K4Pb2S2TeSe (Pm)

K4Pb2S2TeSe was modelled from K2PbSSe (P21/m) by replacing 50% of the Se by Te in an ordered pattern.

We optimised the atoms and lattice with plane-wave r2SCAN in our DFT code, keeping the symmetry. We then ran G0W0@HSE06 (VASP) and the hybrid r2SCANh+SOC (our DFT code) on the result. For comparison we relaxed it with PBEsol (our DFT code).

Computing times, on virtual CPUs of a shared Intel Xeon server
Method | k-points | One run
r2SCAN (our DFT code) | 3×6×3 | 2.8 min on 2 CPUs
PBEsol (our DFT code) | 3×6×3 | 2.5 min on 1 CPU
r2SCAN+rVV10 (VASP) | 3×6×3 | not given
mTASK (VASP) | 3×6×3 | not given
r2SCANh+SOC (our DFT code) | 2×3×2 | 12 min on 4 CPUs
HSE06 (VASP) | 2×3×2 | not given
G0W0@HSE06 (VASP) | 1×3×1 | not given
evGW0@r2SCAN (VASP) | 1×3×1 | not given
One run is the wall time to compute the 10-atom cell from scratch, at fixed geometry with those k-points, plus any analysis of its bands, orbitals and charges, which differs between methods.

The G0W0@HSE06 k-mesh misses a band edge, which was reached by a step of 0.21 eV along the r2SCAN bands. The formation energy's elemental references include the S8 molecule. r2SCANh is a global hybrid on r2SCAN.

Property | Method and value
Band gap (eV) | r2SCAN gives 1.46, G0W0@HSE06 gives 2.34, PBEsol gives 1.18, r2SCANh+SOC gives 1.62
Formation energy (eV/atom) | r2SCAN gives −1.043, PBEsol gives −0.850
Volume per atom (Å³) | r2SCAN gives 37.99, PBEsol gives 36.85
Mean static permittivity | r2SCAN gives 9.3, PBEsol gives 10.1
Bulk modulus (GPa) | PBEsol gives 14
Harmonic-mean electron mass (m_e) | r2SCAN gives 0.428, PBEsol gives 0.392

In r2SCAN the gap is indirect; the valence edge is mainly Te p, Se p and S p. The self-consistent evGW0@r2SCAN in the program VASP gives a band gap of 2.25 eV.

At 0 K, r2SCAN finds no imaginary vibration at the zone centre.

The crystal is monoclinic (Pm). Its primitive cell in POSCAR format:
K4Pb2S2TeSe
1.0
9.1103 0 -0.0871
0 4.4507 0
-2.3394 0 9.3917
S K Te Se Pb
2 4 1 1 2
Direct
0.7827 0.75 0.3515
0.213 0.25 0.6541
0.1318 0.75 0.406
0.8628 0.25 0.601
0.2921 0.75 0.8977
0.7079 0.25 0.1157
0.6595 0.75 0.8213
0.3637 0.25 0.1731
0.5002 0.75 0.3509
0.4864 0.25 0.6286